Rb3TlNa2Li2Te4 (Fmm2)

This crystal was built from K2NaLiTe2 (P-4m2) by replacing 75% of the K by Rb in an ordered pattern, then replacing K by Tl.

How was it computed?
The geometry is from HSE06 (VASP, 520 eV cutoff) under symmetry constraints. Single-point runs followed with SCAN (VASP). Values from r2SCAN (VASP) and the machine-learned potential PET-OMat-S follow a separate relaxation.

Computing times, on virtual CPUs of a shared Intel Xeon server
Method | k-points | One run
HSE06 (VASP) | 2×2×2 | not given
r2SCAN (VASP) | 4×4×4 | not given
SCAN (VASP) | 4×4×4 | not given
TASK (GPAW) | 4×4×4 | 4.8 min on 6 CPUs
B3LYP (VASP) | 2×2×2 | not given
PET-OMat-S | n/a | under 1 s on 1 CPU
One run is the wall time to compute the 12-atom cell from scratch, at fixed geometry with those k-points, plus any analysis of its bands, orbitals and charges, which differs between methods. Semilocal runs correct the energies, forces and stresses of HSE06 (VASP) for a coarse k-mesh, and a single run's time leaves them out.

Spin-orbit coupling is left out of the properties listed below, though the crystal holds Te and Tl. The HSE06 k-mesh is coarse, which can put its gap about 0.05 eV off.

Where are the atoms?
The crystal is orthorhombic (Fmm2). Its primitive cell in POSCAR format:
Rb3TlNa2Li2Te4
1.0
-5.0414 5.0375 0
-5.0414 -5.0375 0
5.0414 0 8.1115
Li Na Rb Tl Te
2 2 3 1 4
Direct
0.9952 0.5024 0.9976
0.5024 0.9952 0.9976
0.0018 0.0018 0.9984
0.4966 0.4966 0.9984
0.4216 0.9216 0.3432
0.9216 0.4216 0.3432
0.0765 0.0765 0.6531
0.588 0.588 0.6759
0.6466 0.1466 0.7933
0.1466 0.6466 0.7933
0.8477 0.8477 0.1953
0.3554 0.3554 0.2107

What does the calculation predict?
Property | HSE06 | r2SCAN | PET-OMat-S | SCAN
Band gap (eV) | 2.75 | 2.49 | n/a | 2.39
Formation energy (eV/atom) | −1.020 | −1.096 | −0.922 | n/a
Volume per atom (Å³) | 34.33 | 34.18 | 34.86 | n/a
Harmonic-mean electron mass (m_e) | 0.508 | n/a | n/a | n/a
Harmonic-mean hole mass (m_e) | 0.96 | 1.09 | n/a | n/a

In HSE06 the gap is nearly direct; the conduction edge is mainly Tl p and Te s.

What is known of its stability?
At 0 K, PET-OMat-S finds almost no stiffness against one strain.